Relaxed structures: BaGa2B2O7

One point defect at a time was put into BaGa2B2O7: B vacancy; Ga vacancy. The perfect cell has 24 atoms. Its lattice was held, and the atoms relaxed.

BaGa2B2O7 (Cmcm), relaxed in r2SCAN:
{"group": "Cmcm", "cell": {"a": 11.708, "b": 8.73, "c": 5.81}, "sites": [["B", "8g", 0.1114, 0.3932, 0.75], ["Ba", "4c", 0, 0.195, 0.25], ["Ga", "8g", 0.2085, 0.0809, 0.75], ["O", "4c", 0, 0.3339, 0.75], ["O", "8e", 0.1336, 0, 0], ["O", "8g", 0.1336, 0.4531, 0.25], ["O", "8g", 0.1988, 0.2918, 0.75]]}

A neutral B vacancy in BaGa2B2O7 (Cmcm), 24-atom cell, spin-polarized, relaxed in r2SCAN:
23
Lattice="0 0 5.8104 5.8542 -4.3649 0 5.8542 4.3649 0" pbc="T T T"
O 1.559 -0.046 0.014
Ba 5.867 -2.686 1.453
Ga 2.446 -0.761 1.453
Ga 9.225 -0.54 1.453
O 4.277 -0.327 1.453
O 7.354 -0.333 1.453
B 4.46 1.019 1.453
O 5.678 1.667 1.453
O 8.593 1.775 1.453
O 3.441 1.926 1.453
O 1.559 -0.046 2.892
O 10.17 -0.021 2.926
O 8.167 -1.892 4.358
O 3.513 -1.83 4.358
O 5.845 -1.489 4.358
B 4.546 -0.955 4.358
B 7.16 -0.994 4.358
O 7.441 0.34 4.358
O 4.285 0.382 4.358
Ga 2.433 0.636 4.358
Ga 9.279 0.699 4.358
Ba 5.874 2.571 4.358
O 10.17 -0.021 5.79

A neutral B vacancy in BaGa2B2O7 (Cmcm), 24-atom cell, spin-polarized, relaxed in PBEsol (doubtful):
23
Lattice="0 0 5.7918 5.8563 -4.3401 0 5.8563 4.3401 0" pbc="T T T"
O 1.55 -0.084 0.017
Ba 5.922 -2.644 1.448
Ga 2.428 -0.848 1.448
Ga 9.259 -0.519 1.448
O 4.25 -0.342 1.448
O 7.437 -0.095 1.448
B 4.385 1.016 1.448
O 8.565 1.646 1.448
O 5.549 1.733 1.448
O 3.328 1.906 1.448
O 1.55 -0.084 2.878
O 10.244 -0.01 2.914
O 8.189 -1.889 4.344
O 3.514 -1.821 4.344
O 5.861 -1.49 4.344
B 4.562 -0.953 4.344
B 7.179 -0.986 4.344
O 7.462 0.349 4.344
O 4.299 0.388 4.344
Ga 2.438 0.604 4.344
Ga 9.306 0.672 4.344
Ba 5.874 2.545 4.344
O 10.244 -0.01 5.773

A neutral Ga vacancy in BaGa2B2O7 (Cmcm), 24-atom cell, spin-polarized, relaxed in r2SCAN:
23
Lattice="0 0 5.8104 5.8542 -4.3649 0 5.8542 4.3649 0" pbc="T T T"
O 10.136 0.001 0.004
Ba 5.842 -2.661 1.453
Ga 9.292 -0.751 1.453
O 4.387 -0.425 1.453
O 7.432 -0.412 1.453
B 4.506 0.901 1.453
B 7.094 0.906 1.453
O 5.834 1.466 1.453
O 3.485 1.788 1.453
O 8.16 1.759 1.453
O 10.136 0.001 2.901
O 1.464 0.082 2.995
O 3.539 -1.814 4.358
O 8.227 -1.785 4.358
O 5.879 -1.462 4.358
B 4.568 -0.946 4.358
B 7.176 -0.93 4.358
O 4.331 0.407 4.358
O 7.42 0.415 4.358
Ga 2.524 0.741 4.358
Ga 9.27 0.72 4.358
Ba 5.885 2.628 4.358
O 1.464 0.082 5.721

A neutral Ga vacancy in BaGa2B2O7 (Cmcm), 24-atom cell, spin-polarized, relaxed in PBEsol:
23
Lattice="0 0 5.7918 5.8563 -4.3401 0 5.8563 4.3401 0" pbc="T T T"
O 10.122 -0.007 0.015
Ba 5.883 -2.741 1.448
Ga 9.253 -0.767 1.448
O 4.472 -0.461 1.448
O 7.392 -0.478 1.448
B 4.55 0.879 1.448
B 7.126 0.872 1.448
O 5.859 1.451 1.448
O 3.488 1.722 1.448
O 8.194 1.704 1.448
O 10.122 -0.007 2.88
O 1.386 0.112 3.113
O 3.546 -1.787 4.344
O 8.27 -1.7 4.344
O 5.895 -1.449 4.344
B 4.585 -0.929 4.344
B 7.175 -0.886 4.344
O 4.353 0.431 4.344
O 7.396 0.467 4.344
Ga 9.253 0.728 4.344
Ga 2.549 0.799 4.344
Ba 5.853 2.642 4.344
O 1.386 0.112 5.575
